Computed properties of YMnCuSb2 (I-4m2)

This crystal was modelled from YMnNiP2 (I-4m2) by replacing Ni by Cu, then replacing P by Sb.

How was it computed?
Structure relaxed by PBEsol in the program VASP. Also run on that structure: the hybrid HSE06 (VASP).

Computing times, on virtual CPUs of a shared Intel Xeon server
Method | k-points | One run
PBEsol (VASP) | 10×10×10 | not given
MS1 (VASP) | 10×10×10 | not given
r2SCAN (VASP) | 10×10×10 | not given
HSE06 (VASP) | 8×8×8 | not given
PBEsol+DMFT (w2dynamics) | 10×10×10 | 4.6 min on 8 CPUs
One run is the wall time to compute the 5-atom cell from scratch, at fixed geometry with those k-points, plus any analysis of its bands, orbitals and charges, which differs between methods. HSE06 (VASP) takes its exact exchange from every second k-point along each axis. DMFT's k-points and times are for primitive cells, which can have fewer atoms, and one run covers its bands and all the iterations of its loop.

The cell's proportions changed by 25% as it relaxed. A machine-learned potential finds that this structure, once disturbed, distorts and gains at least 16 meV per atom. The formation energy's elemental references include antiferromagnetic fcc Mn. The anisotropy is the energy with the spins across an axis, as a mean over such directions, less that with them along it. Here that axis is the crystal's main axis of symmetry. It is the spin-orbit part alone, with no dipolar or shape energy, for a perfectly ordered crystal at 0 K, from the magnetic force theorem on a finer k-mesh than the one listed (in the first method, 16×16×16). In tests on 17 metals, PBEsol gave the measured sign for 16, but came within a factor of two for only 10. HSE06 tends to make a metal's bands too wide and its moments too large, so a GGA is often nearer to measurement. Bulk YMnCuSb2 was computed with parallel spins. At its relaxed geometry under PBEsol, the lower of two antiparallel starts ends about 20 meV per magnetic atom lower, so the moment, gap and stability given are not the ground state's.

What does the calculation predict?
Method | Formation energy (eV/atom) | Spin moment per atom (μB) | Volume per atom (Å³) | Magnetocrystalline anisotropy (positive for an easy axis), in meV/atom
PBEsol | −0.282 | 0.67 | 20.70 | −0.173
HSE06 | n/a | 0.84 | n/a | n/a

It has no band gap in PBEsol. It has none in HSE06 either. Dynamical mean-field theory (PBEsol+DMFT in w2dynamics; U = 6 eV and J = 0.76 eV on Mn d; a static U of 2 eV on Sb p) describes the paramagnet at 600 K. Such results depend on U and J, and some true Mott insulators stay metals. The paramagnet is a bad metal, in which d electrons of Mn scatter too strongly to form quasiparticles, so it has no mass enhancement. It has unscreened d moments of up to 3.3 μB.

What is known of its stability?
At 0 K, the machine-learned potential SevenNet-0 finds it unstable, with imaginary vibration in a supercell of 20 atoms (down to 31i cm⁻¹).

Where are the atoms?
data_YMnCuSb2
_symmetry_space_group_name_H-M 'I-4m2'
_symmetry_Int_Tables_number 119
_cell_length_a 3.994
_cell_length_b 3.994
_cell_length_c 12.977
_cell_angle_alpha 90
_cell_angle_beta 90
_cell_angle_gamma 90
loop_
_atom_site_label
_atom_site_fract_x
_atom_site_fract_y
_atom_site_fract_z
Sb1 0 0 0.3799
Mn1 0 0.5 0.25
Cu1 0.5 0 0.25
Y1 0 0 0